Relaxed structures: CoPdNi

Biaxial strain was applied to CoPdNi in the (11-20) plane. Positive strain is tensile. The atoms and the rest of the lattice relaxed, so that the only stress is the imposed one.

CoPdNi (P3m1), -3% biaxial strain in the (11-20) plane, spin-polarized, relaxed in PBEsol (VASP):
{"group": "Cm", "cell": {"a": 4.351, "b": 2.668, "c": 6.012, "beta": 90.0}, "sites": [["Co", "2a", 0.3313, 0, 0.3471], ["Ni", "2a", 0.1695, 0.5, 0.6522], ["Pd", "2a", 0.4992, 0.5, 0.0007]]}

CoPdNi (P3m1), -1.5% biaxial strain in the (11-20) plane, spin-polarized, relaxed in PBEsol (VASP):
{"group": "Cm", "cell": {"a": 4.418, "b": 2.623, "c": 6.105, "beta": 90.0}, "sites": [["Co", "2a", 0.3324, 0, 0.3471], ["Ni", "2a", 0.168, 0.5, 0.6521], ["Pd", "2a", 0.4996, 0.5, 0.0008]]}

CoPdNi (P3m1), +1.5% biaxial strain in the (11-20) plane, spin-polarized, relaxed in PBEsol (VASP):
{"group": "Cm", "cell": {"a": 4.552, "b": 2.563, "c": 6.29, "beta": 90.0}, "sites": [["Co", "2a", 0.1658, 0.5, 0.6525], ["Ni", "2a", 0.3347, 0, 0.3485], ["Pd", "2a", 0.4995, 0.5, 0.9989]]}

CoPdNi (P3m1), +3% biaxial strain in the (11-20) plane, spin-polarized, relaxed in PBEsol (VASP):
{"group": "Cm", "cell": {"a": 4.62, "b": 2.541, "c": 6.383, "beta": 90.0}, "sites": [["Co", "2a", 0.1649, 0.5, 0.6521], ["Ni", "2a", 0.3362, 0, 0.3492], ["Pd", "2a", 0.4988, 0.5, 0.9987]]}

CoPdNi (P3m1), +3% biaxial strain in the (11-20) plane, other dimensions held, spin-polarized, relaxed in PBEsol (VASP):
{"group": "Cm", "cell": {"a": 4.62, "b": 2.59, "c": 6.383, "beta": 90.0}, "sites": [["Co", "2a", 0.1656, 0.5, 0.6521], ["Ni", "2a", 0.335, 0, 0.3493], ["Pd", "2a", 0.4993, 0.5, 0.9986]]}
